Relaxed structures: PtNi2Si4

In PtNi2Si4 at 3 GPa, every Ni atom was replaced by Pd or Ir. Each began in the structure of PtNi2Si4, and the atoms and the lattice relaxed at 3 GPa within its symmetry.

PtNi2Si4 (R-3m), at 3 GPa, relaxed in optB88-vdW (VASP):
{"group": "R-3m", "cell": {"a": 3.683, "c": 24.651}, "sites": [["Ni", "6c", 0, 0, 0.1028], ["Pt", "3a", 0, 0, 0], ["Si", "6c", 0, 0, 0.1963], ["Si", "6c", 0, 0, 0.3904]]}

PtNi2Si4 (R-3m), at 3 GPa, relaxed in OFR2 (VASP):
{"group": "R-3m", "cell": {"a": 3.642, "c": 24.302}, "sites": [["Ni", "6c", 0, 0, 0.1028], ["Pt", "3a", 0, 0, 0], ["Si", "6c", 0, 0, 0.1966], ["Si", "6c", 0, 0, 0.3913]]}

PtNi2Si4 (R-3m), at 3 GPa, relaxed in r2SCAN+rVV10+SOC (our DFT code):
{"group": "R-3m", "cell": {"a": 3.64, "c": 24.263}, "sites": [["Ni", "6c", 0, 0, 0.1028], ["Pt", "3a", 0, 0, 0], ["Si", "6c", 0, 0, 0.1966], ["Si", "6c", 0, 0, 0.3915]]}

PtNi2Si4 (R-3m), at 3 GPa, relaxed in rev-vdW-DF2 (CP2K):
{"group": "R-3m", "cell": {"a": 3.671, "c": 24.547}, "sites": [["Ni", "6c", 0, 0, 0.1028], ["Pt", "3a", 0, 0, 0], ["Si", "6c", 0, 0, 0.1965], ["Si", "6c", 0, 0, 0.3905]]}

PtPd2Si4 (R-3m), at 3 GPa, relaxed in r2SCAN (our DFT code):
{"group": "R-3m", "cell": {"a": 3.78, "c": 26.395}, "sites": [["Pd", "6c", 0, 0, 0.1004], ["Pt", "3a", 0, 0, 0], ["Si", "6c", 0, 0, 0.1923], ["Si", "6c", 0, 0, 0.3787]]}

PtPd2Si4 (R-3m), at 3 GPa, relaxed in PBEsol (our DFT code):
{"group": "R-3m", "cell": {"a": 3.772, "c": 26.191}, "sites": [["Pd", "6c", 0, 0, 0.1006], ["Pt", "3a", 0, 0, 0], ["Si", "6c", 0, 0, 0.1934], ["Si", "6c", 0, 0, 0.3794]]}

PtIr2Si4 (R-3m), at 3 GPa, relaxed in r2SCAN (our DFT code):
{"group": "R-3m", "cell": {"a": 3.745, "c": 26.247}, "sites": [["Ir", "6c", 0, 0, 0.1023], ["Pt", "3a", 0, 0, 0], ["Si", "6c", 0, 0, 0.1941], ["Si", "6c", 0, 0, 0.3811]]}

PtIr2Si4 (R-3m), at 3 GPa, relaxed in PBEsol (our DFT code):
{"group": "R-3m", "cell": {"a": 3.737, "c": 26.168}, "sites": [["Ir", "6c", 0, 0, 0.102], ["Pt", "3a", 0, 0, 0], ["Si", "6c", 0, 0, 0.1944], ["Si", "6c", 0, 0, 0.3814]]}

PtIr2Si4 (R-3m), at 3 GPa, relaxed in optB88-vdW (VASP):
{"group": "R-3m", "cell": {"a": 3.781, "c": 26.522}, "sites": [["Ir", "6c", 0, 0, 0.1027], ["Pt", "3a", 0, 0, 0], ["Si", "6c", 0, 0, 0.1946], ["Si", "6c", 0, 0, 0.3808]]}

PtIr2Si4 (R-3m), at 3 GPa, relaxed in OFR2 (VASP):
{"group": "R-3m", "cell": {"a": 3.742, "c": 26.22}, "sites": [["Ir", "6c", 0, 0, 0.1021], ["Pt", "3a", 0, 0, 0], ["Si", "6c", 0, 0, 0.1943], ["Si", "6c", 0, 0, 0.3811]]}

PtIr2Si4 (R-3m), at 3 GPa, relaxed in r2SCAN+rVV10+SOC (our DFT code):
{"group": "R-3m", "cell": {"a": 3.737, "c": 26.153}, "sites": [["Ir", "6c", 0, 0, 0.1021], ["Pt", "3a", 0, 0, 0], ["Si", "6c", 0, 0, 0.1941], ["Si", "6c", 0, 0, 0.3811]]}

PtIr2Si4 (R-3m), at 3 GPa, relaxed in HSE06 (our DFT code):
{"group": "R-3m", "cell": {"a": 3.734, "c": 26.209}, "sites": [["Ir", "6c", 0, 0, 0.1024], ["Pt", "3a", 0, 0, 0], ["Si", "6c", 0, 0, 0.1943], ["Si", "6c", 0, 0, 0.3807]]}

PtIr2Si4 (R-3m), at 3 GPa, relaxed in rev-vdW-DF2 (CP2K):
{"group": "R-3m", "cell": {"a": 3.767, "c": 26.407}, "sites": [["Ir", "6c", 0, 0, 0.1024], ["Pt", "3a", 0, 0, 0], ["Si", "6c", 0, 0, 0.1946], ["Si", "6c", 0, 0, 0.3807]]}
